Crystal record: VSeO4 (P21/c)

The starting structure is Materials Project mp-28619.

Method
VASP relaxed the atoms and the lattice in PBE+U, with PBE PAW potentials (O, V_pv, Se), a 520 eV cutoff, Gaussian smearing of 0.05 eV, U = 3.25 eV on V d and 6×2×3 k-points along the computed cell's own vectors. r2SCAN was run once at that geometry, with no U, from the same starting spins. The spins are collinear and spin–orbit coupling is left out, so no moment has an orbital part. An atom's moment is the part within a sphere round it, so the atoms' moments needn't add up to the cell's. In a test, such moments on V to Ni lay typically 0.2 to 0.4 μB from measured ordered moments. In a test, a search of spin orders like the one below ended with antiparallel spins for three in four known antiferromagnets, and with parallel ones for seven in eight ferromagnets.

Computing times, on virtual CPUs of a shared Intel Xeon server
Method | k-points | Work | Runs | Total CPU time
PBE+U (VASP) | 6×2×3 | 1 cell of 24 atoms, relaxed | 4 | 2 h
r2SCAN (VASP) | 6×2×3 | 1 cell of 24 atoms, fixed geometry | 1 | 59 min
A total includes any relaxation, mostly from another method's geometry, and further runs for band edges, spin states, other properties or references, whose cells and meshes can differ.

The PBE+U formation energy is against the pure elements, each relaxed by the same method but with no U on V. It includes the fitted corrections of Wang et al. (2021) that the Materials Project uses: −0.687 eV for each O and −1.700 eV for each V. In a test on known compounds, such values lay typically 0.05 eV per atom from measured enthalpies, and over 0.18 in one case of ten. It doesn't show whether the crystal is stable against other compounds.

Structure
The crystal is monoclinic, P21/c (No. 14), with a = 3.932 Å, b = 10.021 Å, c = 8.207 Å, β = 98.5°. These and the sites are of the conventional cell, and the computed one has 24 atoms.

Element | Site | Position | Spin moment in PBE+U (μB) | Spin moment in r2SCAN (μB)
O | 4e | 0.0174, 0.3716, 0.0023 | −0.02 | −0.01
O | 4e | 0.1268, 0.6656, 0.3266 | −0.01 | 0.00
O | 4e | 0.5623, 0.4926, 0.1980 | −0.12 | −0.14
O | 4e | 0.1225, 0.3838, 0.3954 | 0.01 | 0.02
V | 4e | 0.0133, 0.0034, 0.3039 | 1.08 | 1.06
Se | 4e | 0.1890, 0.7906, 0.0315 | 0.02 | 0.02

Results
Net spin moment of the 24-atom cell: PBE+U gives 4.00 μB, r2SCAN gives 4.00 μB
Formation energy: PBE+U gives −1.831 eV/atom
Volume: PBE+U gives 13.33 Å³ per atom

In PBE+U the state given has parallel spins, and a gap at the computed k-points. Its spins started with sizes of 3 μB on V. The crystal was first relaxed from a start with parallel spins, and two other patterns of signs were then tried at that geometry. The first state is the one given. The nearest other had antiparallel spins that cancel, and lay within 1 meV per atom of V of it, above or below. So small a difference leaves the true order open. The relaxation kept the symmetry of the atoms and their starting spins. Any distortions of under 0.02 Å were then averaged out.